Relaxed structures: PbTiO3

In PbTiO3, a fraction x of the Pb atoms was replaced by Ba. Every composition used one cell of 20 atoms with 4 of these sites, and the atoms and the lattice relaxed.

BaPb3Ti4O12 (I4mm), relaxed in PBE (VASP):
{"group": "I4mm", "cell": {"a": 7.733, "c": 9.491}, "sites": [["Ba", "2a", 0, 0, 0.9623], ["O", "8c", 0.2488, 0.2488, 0.5177], ["O", "8d", 0, 0.2474, 0.2518], ["O", "8d", 0, 0.2527, 0.7548], ["Pb", "2a", 0, 0, 0.4177], ["Pb", "4b", 0, 0.5, 0.4169], ["Ti", "8c", 0.2457, 0.2457, 0.7022]]}
